Relaxed structures: ZrTe2

Biaxial strain was applied to ZrTe2 in the (0001) plane. Positive strain is tensile. The atoms and the rest of the lattice relaxed, so that the only stress is the imposed one.

ZrTe2 (P-3m1), +1% biaxial strain in the (0001) plane, relaxed in PBE+D3(BJ) (VASP):
{"group": "P-3m1", "cell": {"a": 3.916, "c": 6.509}, "sites": [["Te", "2d", "1/3", "2/3", 0.2775], ["Zr", "1a", 0, 0, 0]]}

ZrTe2 (P-3m1), +2% biaxial strain in the (0001) plane, relaxed in PBE+D3(BJ) (VASP):
{"group": "P-3m1", "cell": {"a": 3.955, "c": 6.479}, "sites": [["Te", "2d", "1/3", "2/3", 0.276], ["Zr", "1a", 0, 0, 0]]}

ZrTe2 (P-3m1), +3% biaxial strain in the (0001) plane, relaxed in PBE+D3(BJ) (VASP):
{"group": "P-3m1", "cell": {"a": 3.993, "c": 6.448}, "sites": [["Te", "2d", "1/3", "2/3", 0.2744], ["Zr", "1a", 0, 0, 0]]}

ZrTe2 (P-3m1), +3% biaxial strain in the (0001) plane, other dimensions held, relaxed in PBE+D3(BJ) (VASP):
{"group": "P-3m1", "cell": {"a": 3.993, "c": 6.541}, "sites": [["Te", "2d", "1/3", "2/3", 0.2716], ["Zr", "1a", 0, 0, 0]]}
